Relaxed structures: TaMoS4

In TaMoS4, every Ta atom was replaced by V, Nb or W. Each began in the structure of TaMoS4, and the atoms and the lattice relaxed within its symmetry.

VMoS4 (P-6m2), held on the lattice of TaMoS4, spin-polarized, relaxed in PBE+D3(BJ) (GPAW):
{"group": "P-6m2", "cell": {"a": 3.228, "c": 11.991}, "sites": [["Mo", "1e", "2/3", "1/3", 0], ["S", "2h", "1/3", "2/3", 0.1285], ["S", "2i", "2/3", "1/3", 0.3774], ["V", "1d", "1/3", "2/3", 0.5]]}
